Relaxed structures: PtS2

The amount of Pd in PtS2 was varied, by putting it in place of one Pt atom in cells of 54, 27 and 18 atoms. In each cell the atoms and the lattice relaxed.

Pd substituting for Pt in PtS2 (P-3m1), 5.56% Pd, relaxed in r2SCAN+D3(BJ) (our DFT code):
{"group": "R-3m", "cell": {"a": 10.653, "c": 30.497}, "sites": [["Pd", "3a", 0, 0, 0], ["Pt", "3b", 0, 0, 0.5], ["Pt", "6c", 0, 0, 0.1667], ["Pt", "6c", 0, 0, 0.3333], ["Pt", "18f", 0, 0.3332, 0], ["Pt", "18g", 0, 0.3334, 0.5], ["S", "18h", 0.1105, 0.5553, 0.7068], ["S", "18h", 0.1109, 0.5555, 0.2068], ["S", "18h", 0.1111, 0.2222, 0.3734], ["S", "18h", 0.1111, 0.5555, 0.3734], ["S", "18h", 0.1111, 0.2222, 0.8734], ["S", "18h", 0.1111, 0.2222, 0.2068]]}

Pd substituting for Pt in PtS2 (P-3m1), 5.56% Pd, relaxed in rVV10 (our DFT code):
{"group": "R-3m", "cell": {"a": 10.874, "c": 30.175}, "sites": [["Pd", "3a", 0, 0, 0], ["Pt", "3b", 0, 0, 0.5], ["Pt", "6c", 0, 0, 0.1667], ["Pt", "6c", 0, 0, 0.3333], ["Pt", "18f", 0, 0.3333, 0], ["Pt", "18g", 0, 0.3334, 0.5], ["S", "18h", 0.1103, 0.5551, 0.7079], ["S", "18h", 0.1109, 0.5554, 0.2078], ["S", "18h", 0.1111, 0.2221, 0.3745], ["S", "18h", 0.1111, 0.2222, 0.8745], ["S", "18h", 0.1111, 0.5555, 0.3745], ["S", "18h", 0.1111, 0.2222, 0.2078]]}

Pd substituting for Pt in PtS2 (P-3m1), 5.56% Pd, relaxed in BEEF-vdW (VASP) (doubtful: it relaxed to a cell whose proportions differ from the given one's by over 8%):
{"group": "R-3m", "cell": {"a": 10.738, "c": 34.987}, "sites": [["Pd", "3a", 0, 0, 0], ["Pt", "3b", 0, 0, 0.5], ["Pt", "6c", 0, 0, 0.1667], ["Pt", "6c", 0, 0, 0.3333], ["Pt", "18f", 0, 0.3333, 0], ["Pt", "18g", 0, 0.3333, 0.5], ["S", "18h", 0.1103, 0.5552, 0.7023], ["S", "18h", 0.1111, 0.2221, 0.3689], ["S", "18h", 0.1111, 0.5555, 0.2023], ["S", "18h", 0.1111, 0.2222, 0.7023], ["S", "18h", 0.1111, 0.2222, 0.8689], ["S", "18h", 0.1111, 0.2222, 0.2023]]}

Pd substituting for Pt in PtS2 (P-3m1), 5.56% Pd, relaxed in HSE06+D3(BJ) (our DFT code) (doubtful: it relaxed to a cell whose proportions differ from the given one's by over 8%):
{"group": "R-3m", "cell": {"a": 10.602, "c": 28.023}, "sites": [["Pd", "3a", 0, 0, 0], ["Pt", "3b", 0, 0, 0.5], ["Pt", "6c", 0, 0, 0.1667], ["Pt", "6c", 0, 0, 0.3333], ["Pt", "18f", 0, 0.3332, 0], ["Pt", "18g", 0, 0.3334, 0.5], ["S", "18h", 0.1108, 0.5554, 0.7094], ["S", "18h", 0.1109, 0.5554, 0.2094], ["S", "18h", 0.1111, 0.2222, 0.376], ["S", "18h", 0.1111, 0.2222, 0.2094], ["S", "18h", 0.1111, 0.2222, 0.876], ["S", "18h", 0.1111, 0.2222, 0.7094]]}

Pd substituting for Pt in PtS2 (P-3m1), 11.1% Pd, relaxed in r2SCAN+D3(BJ) (our DFT code):
{"group": "R-3m", "cell": {"a": 10.651, "c": 15.21}, "sites": [["Pd", "3a", 0, 0, 0], ["Pt", "6c", 0, 0, 0.3337], ["Pt", "18f", 0, 0.3332, 0], ["S", "18h", 0.1106, 0.5553, 0.7473], ["S", "18h", 0.1108, 0.5554, 0.0806], ["S", "18h", 0.111, 0.2221, 0.7469]]}

Pd substituting for Pt in PtS2 (P-3m1), 11.1% Pd, relaxed in rVV10 (our DFT code):
{"group": "R-3m", "cell": {"a": 10.874, "c": 15.042}, "sites": [["Pd", "3a", 0, 0, 0], ["Pt", "6c", 0, 0, 0.3337], ["Pt", "18f", 0, 0.3332, 0], ["S", "18h", 0.1103, 0.5552, 0.7495], ["S", "18h", 0.1108, 0.5554, 0.0828], ["S", "18h", 0.111, 0.2221, 0.749]]}

Pd substituting for Pt in PtS2 (P-3m1), 11.1% Pd, relaxed in BEEF-vdW (VASP) (doubtful: it relaxed to a cell whose proportions differ from the given one's by over 8%):
{"group": "R-3m", "cell": {"a": 10.736, "c": 17.494}, "sites": [["Pd", "3a", 0, 0, 0], ["Pt", "6c", 0, 0, 0.3334], ["Pt", "18f", 0, 0.3333, 0], ["S", "18h", 0.1103, 0.5552, 0.7381], ["S", "18h", 0.1111, 0.2221, 0.7379], ["S", "18h", 0.1111, 0.2222, 0.4046]]}

Pd substituting for Pt in PtS2 (P-3m1), 11.1% Pd, relaxed in HSE06+D3(BJ) (our DFT code) (doubtful: it relaxed to a cell whose proportions differ from the given one's by over 8%):
{"group": "R-3m", "cell": {"a": 10.601, "c": 13.974}, "sites": [["Pd", "3a", 0, 0, 0], ["Pt", "6c", 0, 0, 0.3338], ["Pt", "18f", 0, 0.3331, 0], ["S", "18h", 0.1107, 0.5553, 0.0859], ["S", "18h", 0.1109, 0.5554, 0.7524], ["S", "18h", 0.111, 0.222, 0.752]]}

Pd substituting for Pt in PtS2 (P-3m1), 16.7% Pd, relaxed in r2SCAN+D3(BJ) (our DFT code):
{"group": "P-31m", "cell": {"a": 6.145, "c": 10.198}, "sites": [["Pd", "1a", 0, 0, 0], ["Pt", "1b", 0, 0, 0.5], ["Pt", "2c", "1/3", "2/3", 0], ["Pt", "2d", "1/3", "2/3", 0.5], ["S", "6k", 0, 0.3335, 0.3799], ["S", "6k", 0, 0.334, 0.8797]]}

Pd substituting for Pt in PtS2 (P-3m1), 16.7% Pd, relaxed in rVV10 (our DFT code):
{"group": "P-31m", "cell": {"a": 6.273, "c": 10.083}, "sites": [["Pd", "1a", 0, 0, 0], ["Pt", "1b", 0, 0, 0.5], ["Pt", "2c", "1/3", "2/3", 0], ["Pt", "2d", "1/3", "2/3", 0.5], ["S", "6k", 0, 0.3336, 0.3766], ["S", "6k", 0, 0.3343, 0.8765]]}

Pd substituting for Pt in PtS2 (P-3m1), 16.7% Pd, relaxed in BEEF-vdW (VASP) (doubtful: it relaxed to a cell whose proportions differ from the given one's by over 8%):
{"group": "P-31m", "cell": {"a": 6.197, "c": 11.665}, "sites": [["Pd", "1a", 0, 0, 0], ["Pt", "1b", 0, 0, 0.5], ["Pt", "2c", "1/3", "2/3", 0], ["Pt", "2d", "1/3", "2/3", 0.5], ["S", "6k", 0, 0.3334, 0.3931], ["S", "6k", 0, 0.3343, 0.8929]]}

Pd substituting for Pt in PtS2 (P-3m1), 16.7% Pd, relaxed in HSE06+D3(BJ) (our DFT code) (doubtful: it relaxed to a cell whose proportions differ from the given one's by over 8%):
{"group": "P-31m", "cell": {"a": 6.115, "c": 9.369}, "sites": [["Pd", "1a", 0, 0, 0], ["Pt", "1b", 0, 0, 0.5], ["Pt", "2c", "1/3", "2/3", 0], ["Pt", "2d", "1/3", "2/3", 0.5], ["S", "6k", 0, 0.3336, 0.872], ["S", "6k", 0, 0.3337, 0.372]]}
